LaCr4Al8 (I4/mmm)

The starting structure is Materials Project mp-1104839.

Method
VASP relaxed the atoms and the lattice in PBE, with PBE PAW potentials (Al, Cr_pv, La), a 520 eV cutoff, Gaussian smearing of 0.1 eV and 5×3×3 k-points along the computed cell's own vectors. The spins are collinear and spin–orbit coupling is left out, so no moment has an orbital part. An atom's moment is the part within a sphere round it, so the atoms' moments needn't add up to the cell's. In a test, such moments on V to Ni lay typically 0.2 to 0.4 μB from measured ordered moments. In a test, a search of spin orders like the one below ended with antiparallel spins for three in four known antiferromagnets, and with parallel ones for seven in eight ferromagnets.

Computing times, on virtual CPUs of a shared Intel Xeon server
Method | k-points | Work | Runs | Total CPU time
PBE (VASP) | 5×3×3 | 1 cell of 26 atoms, relaxed | 9 | 6.3 h
A total includes any relaxation, mostly from another method's geometry, and further runs for band edges, spin states, other properties or references, whose cells and meshes can differ.

The PBE formation energy is against the pure elements, each relaxed by the same method, and has no fitted corrections. In a test on known compounds, such values lay typically 0.05 eV per atom from measured enthalpies, and over 0.18 in one case of ten. It doesn't show whether the crystal is stable against other compounds.

Structure
The crystal is tetragonal (I4/mmm). Its 26-atom cell in POSCAR format:
LaCr4Al8
1.0
0 0 5.0635
0 9.0728 0
-9.0728 0 0
Al Cr La
16 8 2
Direct
0 0.3427 0
0 0.6573 0
0 0 0.3427
0 0 0.6573
0 0.2717 0.5
0.5 0.2283 0
0.5 0 0.7717
0 0.5 0.7283
0.5 0.8427 0.5
0.5 0.1573 0.5
0.5 0.5 0.8427
0.5 0.5 0.1573
0.5 0.7717 0
0 0.7283 0.5
0 0.5 0.2717
0.5 0 0.2283
0.75 0.25 0.75
0.25 0.25 0.75
0.25 0.75 0.75
0.25 0.25 0.25
0.25 0.75 0.25
0.75 0.75 0.25
0.75 0.25 0.25
0.75 0.75 0.75
0 0 0
0.5 0.5 0.5

Spin moments in μB, in the same order of atoms:
PBE: 0.00 0.00 0.00 0.00 0.00 0.00 0.00 0.00 0.00 0.00 0.00 0.00 0.00 0.00 0.00 0.00 1.13 −1.13 1.13 1.13 −1.13 1.13 −1.13 −1.13 0.00 0.00

Results
Net spin moment of the 26-atom cell: PBE gives 0.00 μB
Formation energy: PBE gives −0.183 eV/atom
Volume: PBE gives 16.03 Å³ per atom

In PBE the state given has antiparallel spins that cancel, and no gap or one of under 0.1 eV. Its spins started with sizes of 3 μB on Cr. The cell was doubled to hold this order. The crystal was first relaxed from a start with parallel spins, and two other patterns of signs were then tried at that geometry. The lower lay 12 meV per atom of Cr below the first state, so it was relaxed in its turn and is the one given. The first had parallel spins, with a net moment of 5.57 μB for this cell. An order that wasn't tried may lie lower. The relaxation kept the symmetry of the atoms and their starting spins. Any distortions of under 0.02 Å were then averaged out.